Relaxed structures: Sc4AgZn2In

In Sc4AgZn2In, one Zn atom in 8 was replaced by Sn or Hg. All runs used one cell of 32 atoms, in which the atoms and the lattice relaxed.

Sc4AgZn2In (R-3m), relaxed in r2SCAN+SOC:
{"group": "R-3m", "cell": {"a": 4.829, "c": 23.648}, "sites": [["Ag", "3a", 0, 0, 0], ["In", "3b", 0, 0, 0.5], ["Sc", "6c", 0, 0, 0.1216], ["Sc", "6c", 0, 0, 0.3721], ["Zn", "6c", 0, 0, 0.2496]]}

Sn substituting for Zn in Sc4AgZn2In (R-3m), 1 in 8, relaxed in r2SCAN:
{"group": "R3m", "cell": {"a": 9.692, "c": 23.779}, "sites": [["Ag", "3a", 0, 0, 0.9974], ["Ag", "9b", 0.1668, 0.3335, 0.334], ["In", "3a", 0, 0, 0.4986], ["In", "9b", 0.1704, 0.3407, 0.8348], ["Sc", "3a", 0, 0, 0.1199], ["Sc", "3a", 0, 0, 0.371], ["Sc", "3a", 0, 0, 0.6232], ["Sc", "3a", 0, 0, 0.8786], ["Sc", "9b", 0.0051, 0.5026, 0.1235], ["Sc", "9b", 0.1677, 0.3355, 0.2125], ["Sc", "9b", 0.1678, 0.3356, 0.9614], ["Sc", "9b", 0.1714, 0.3428, 0.705], ["Sn", "3a", 0, 0, 0.7479], ["Zn", "3a", 0, 0, 0.2471], ["Zn", "9b", 0.1673, 0.3347, 0.5839], ["Zn", "9b", 0.1681, 0.3362, 0.0836]]}

Sn substituting for Zn in Sc4AgZn2In (R-3m), 1 in 8, relaxed in PBEsol:
{"group": "R3m", "cell": {"a": 9.598, "c": 23.554}, "sites": [["Ag", "3a", 0, 0, 0.9968], ["Ag", "9b", 0.1677, 0.3353, 0.3345], ["In", "3a", 0, 0, 0.4982], ["In", "9b", 0.1705, 0.3409, 0.8348], ["Sc", "3a", 0, 0, 0.1196], ["Sc", "3a", 0, 0, 0.3709], ["Sc", "3a", 0, 0, 0.6228], ["Sc", "3a", 0, 0, 0.8781], ["Sc", "9b", 0.0046, 0.5023, 0.1238], ["Sc", "9b", 0.168, 0.3359, 0.2125], ["Sc", "9b", 0.168, 0.336, 0.9613], ["Sc", "9b", 0.1716, 0.3433, 0.7053], ["Sn", "3a", 0, 0, 0.7476], ["Zn", "3a", 0, 0, 0.2461], ["Zn", "9b", 0.1677, 0.3353, 0.5837], ["Zn", "9b", 0.1685, 0.3369, 0.084]]}

Sn substituting for Zn in Sc4AgZn2In (R-3m), 1 in 8, relaxed in r2SCAN+SOC:
{"group": "R3m", "cell": {"a": 9.689, "c": 23.773}, "sites": [["Ag", "3a", 0, 0, 0.0026], ["Ag", "9b", 0, 0.5, 0.9994], ["In", "3a", 0, 0, 0.5014], ["In", "9b", 0.0074, 0.5037, 0.4985], ["Sc", "3a", 0, 0, 0.1214], ["Sc", "3a", 0, 0, 0.3768], ["Sc", "3a", 0, 0, 0.629], ["Sc", "3a", 0, 0, 0.8801], ["Sc", "9b", 0.0021, 0.5011, 0.1209], ["Sc", "9b", 0.0022, 0.5011, 0.3719], ["Sc", "9b", 0.0094, 0.5047, 0.6283], ["Sc", "9b", 0.1692, 0.3385, 0.2099], ["Sn", "3a", 0, 0, 0.2521], ["Zn", "3a", 0, 0, 0.7528], ["Zn", "9b", 0.0013, 0.5006, 0.7494], ["Zn", "9b", 0.0028, 0.5014, 0.2497]]}

Hg substituting for Zn in Sc4AgZn2In (R-3m), 1 in 8, relaxed in r2SCAN:
{"group": "R3m", "cell": {"a": 9.686, "c": 23.724}, "sites": [["Ag", "3a", 0, 0, 0.0015], ["Ag", "9b", 0.0044, 0.5022, 0.9989], ["Hg", "3a", 0, 0, 0.7514], ["In", "3a", 0, 0, 0.5009], ["In", "9b", 0.1668, 0.3336, 0.8335], ["Sc", "3a", 0, 0, 0.1225], ["Sc", "3a", 0, 0, 0.3726], ["Sc", "3a", 0, 0, 0.6267], ["Sc", "3a", 0, 0, 0.881], ["Sc", "9b", 0.0006, 0.5003, 0.8781], ["Sc", "9b", 0.0055, 0.5028, 0.1219], ["Sc", "9b", 0.167, 0.334, 0.9609], ["Sc", "9b", 0.1691, 0.3382, 0.7047], ["Zn", "3a", 0, 0, 0.2505], ["Zn", "9b", 0.0013, 0.5006, 0.7499], ["Zn", "9b", 0.0022, 0.5011, 0.2495]]}

Hg substituting for Zn in Sc4AgZn2In (R-3m), 1 in 8, relaxed in PBEsol:
{"group": "R3m", "cell": {"a": 9.594, "c": 23.503}, "sites": [["Ag", "3a", 0, 0, 0.0023], ["Ag", "9b", 0.0043, 0.5022, 0.9988], ["Hg", "3a", 0, 0, 0.7524], ["In", "3a", 0, 0, 0.5013], ["In", "9b", 0.0008, 0.5004, 0.4999], ["Sc", "3a", 0, 0, 0.1232], ["Sc", "3a", 0, 0, 0.373], ["Sc", "3a", 0, 0, 0.6268], ["Sc", "3a", 0, 0, 0.8815], ["Sc", "9b", 0.0012, 0.5006, 0.8779], ["Sc", "9b", 0.0064, 0.5032, 0.1219], ["Sc", "9b", 0.167, 0.3341, 0.9607], ["Sc", "9b", 0.1691, 0.3381, 0.7047], ["Zn", "3a", 0, 0, 0.2505], ["Zn", "9b", 0.002, 0.501, 0.75], ["Zn", "9b", 0.0029, 0.5014, 0.249]]}

Hg substituting for Zn in Sc4AgZn2In (R-3m), 1 in 8, relaxed in r2SCAN+SOC:
{"group": "R3m", "cell": {"a": 9.682, "c": 23.715}, "sites": [["Ag", "3a", 0, 0, 0.0014], ["Ag", "9b", 0.0052, 0.5026, 0.9988], ["Hg", "3a", 0, 0, 0.7515], ["In", "3a", 0, 0, 0.5008], ["In", "9b", 0.1671, 0.3343, 0.8336], ["Sc", "3a", 0, 0, 0.1223], ["Sc", "3a", 0, 0, 0.3727], ["Sc", "3a", 0, 0, 0.6269], ["Sc", "3a", 0, 0, 0.8807], ["Sc", "9b", 0.0003, 0.5002, 0.8781], ["Sc", "9b", 0.0048, 0.5024, 0.1219], ["Sc", "9b", 0.1668, 0.3337, 0.961], ["Sc", "9b", 0.1687, 0.3375, 0.7049], ["Zn", "3a", 0, 0, 0.2506], ["Zn", "9b", 0.0012, 0.5006, 0.7499], ["Zn", "9b", 0.0021, 0.5011, 0.2496]]}
